Trigonal YAgZnP2 from first principles

YAgZnP2 was derived from LaAgZnP2 (P3m1) by replacing La by Y.

Method
VASP relaxed the cell in PBEsol, with PBE PAW potentials (P, Zn, Y_sv, Ag), a 450 eV cutoff, Gaussian smearing of 0.02 eV. That geometry also served for the hybrid HSE06@PBE (GPAW) and SCAN (GPAW). A copy was also relaxed with the machine-learned potential PET-MAD-S 1.6.

Computing times, on virtual CPUs of a shared server
Method | k-points | One run
PBEsol (VASP) | 7×7×4 | not given
SCAN (GPAW) | 7×7×4 | 3.9 min on 2 CPUs
HSE06@PBE (GPAW) | 4×4×2 | 54 s on 2 CPUs
PET-MAD-S 1.6 | n/a | under 1 s on 1 CPU
One run is the wall time to compute the 5-atom cell from scratch, at fixed geometry with those k-points, plus any analysis of its bands, orbitals and charges, which differs between methods.

The formation energy's elemental references include orthorhombic P.

Structure
{"space_group": "P3m1 (No. 156)", "abc_angstrom": [4.046, 4.046, 6.581], "angles": [90, 90, 120], "sites": [["P", "1c", 0.6667, 0.3333, 0.2445], ["P", "1b", 0.3333, 0.6667, 0.7616], ["Zn", "1b", 0.3333, 0.6667, 0.3735], ["Ag", "1c", 0.6667, 0.3333, 0.6335], ["Y", "1a", 0, 0, 0.9868]]}

Properties
Property | Method and value
Band gap (eV) | PBEsol gives 0.28, HSE06@PBE gives 0.97, SCAN gives 0.57
Formation energy (eV/atom) | PBEsol gives −0.715, PET-MAD-S 1.6 gives −0.821
Volume per atom (Å³) | PBEsol gives 18.66, PET-MAD-S 1.6 gives 19.38
Bulk modulus (GPa) | PBEsol gives 95, PET-MAD-S 1.6 gives 85
Shear modulus (GPa) | PBEsol gives 42, PET-MAD-S 1.6 gives 17
Debye temperature from elasticity (K) | PBEsol gives 340, PET-MAD-S 1.6 gives 222
Highest TO phonon at Γ (cm⁻¹) | PBEsol gives 303, PET-MAD-S 1.6 gives 306

Stability
At 0 K, PBEsol finds no imaginary vibration at the zone centre.